Relaxed structures: SrRuO3

One point defect at a time was put into SrRuO3: O vacancy (5-fold site); Ru vacancy. The perfect cell has 30 atoms. Its lattice was held, and the atoms relaxed.

A neutral O vacancy (5-fold site) in SrRuO3 (Cmcm), 30-atom cell, relaxed in PBEsol:
29
Lattice="4.8096 4.9912 0 -4.8096 4.9912 0 0 0 7.3889" pbc="T T T"
O -0.006 6.184 0.347
O 3.212 6.184 0.347
O -1.668 4.521 1.846
O 0.064 9.512 1.846
Sr -0.044 2.524 1.87
O 1.603 4.384 1.857
Sr -1.56 7.515 1.87
Sr 1.603 7.464 1.858
O -3.206 6.232 3.303
O 0.001 6.202 3.36
O 3.205 6.202 3.36
Ru 0.009 0.013 3.687
Ru -1.612 5.004 3.687
Ru 1.603 5.009 3.701
O -3.206 3.794 4.04
O -0.019 3.786 4.025
O 3.225 3.786 4.025
Sr 1.603 2.53 5.453
O 1.603 5.505 5.548
O 0.043 0.554 5.551
Sr -1.585 2.477 5.556
O -1.646 5.545 5.551
Sr -0.019 7.468 5.556
O -3.206 3.791 7.049
O 0.064 3.727 7.068
O 3.142 3.727 7.068
Ru -4.742 4.968 7.381
Ru -1.671 4.968 7.381
Ru 1.603 4.98 7.382

A neutral Ru vacancy in SrRuO3 (Cmcm), 30-atom cell, relaxed in PBEsol:
{"group": "C2/m", "cell": {"a": 9.982, "b": 9.619, "c": 7.389, "beta": 90.0}, "sites": [["O", "4i", 0.0524, 0, 0.7623], ["O", "4i", 0.1199, 0.5, 0.4535], ["O", "4i", 0.12, 0.5, 0.0435], ["O", "8j", 0.06, 0.3385, 0.7524], ["O", "8j", 0.1192, 0.1666, 0.0511], ["O", "8j", 0.1312, 0.2031, 0.4504], ["Ru", "2a", 0, 0, 0], ["Ru", "4g", 0, 0.3367, 0], ["Ru", "4h", 0, 0.333, 0.5], ["Sr", "4i", 0.2211, 0, 0.2821], ["Sr", "8j", 0.2389, 0.1632, 0.7608]]}
